BaPbW2O8 (I-4)

BaPbW2O8 was built from BaSrW2O8 (I-4; itself made from BaWO4 by substitution) by replacing Sr by Pb.

PBEsol: plane-wave DFT (VASP), gave the structure
HSE06@PBE: hybrid DFT (GPAW), at the PBEsol geometry
PET-MAD-S 1.6: machine-learned potential, relaxed for itself

Computing times, on virtual CPUs of a shared server
Method | k-points | One run
PBEsol (VASP) | 5×5×5 | not given
HSE06@PBE (GPAW) | 3×3×3 | 7.6 min on 4 CPUs
PET-MAD-S 1.6 | n/a | under 1 s on 1 CPU
One run is the wall time to compute the 12-atom cell from scratch, at fixed geometry with those k-points, plus any analysis of its bands, orbitals and charges, which differs between methods.

The HSE06@PBE k-mesh misses a band edge, which was reached by a step of 0.37 eV along the PBEsol bands. Spin-orbit coupling is left out of the properties listed below, though the crystal holds Pb and W.

The crystal is tetragonal (I-4). Its primitive cell in POSCAR format:
BaPbW2O8
1.0
-5.5565 0 0
0 -5.5565 0
2.7782 2.7782 6.1169
O Pb Ba W
8 1 1 2
Direct
0.9532 0.3169 0.1654
0.2122 0.8485 0.1654
0.5232 0.3965 0.3385
0.6035 0.1846 0.6615
0.1515 0.0468 0.8346
0.6831 0.7878 0.8346
0.0579 0.4768 0.6615
0.8154 0.9421 0.3385
0.25 0.75 0.5
0.5 0.5 0
0.75 0.25 0.5
0 0 0

At 0 K, PET-MAD-S 1.6 finds no imaginary vibration in a supercell of 48 atoms.

Property | Method and value
Band gap (eV) | PBEsol gives 3.60, HSE06@PBE gives 5.01
Formation energy (eV/atom) | PBEsol gives −2.306
Volume per atom (Å³) | PBEsol gives 15.74, PET-MAD-S 1.6 gives 15.88
Bulk modulus (GPa) | PET-MAD-S 1.6 gives 68
Harmonic-mean electron mass (m_e) | PBEsol gives 1.143

In PBEsol the gap is indirect; the valence edge is mainly O p and Pb s; the conduction edge is mainly W d and Pb p. mBJ in the program VASP has no result, as it failed a test of convergence.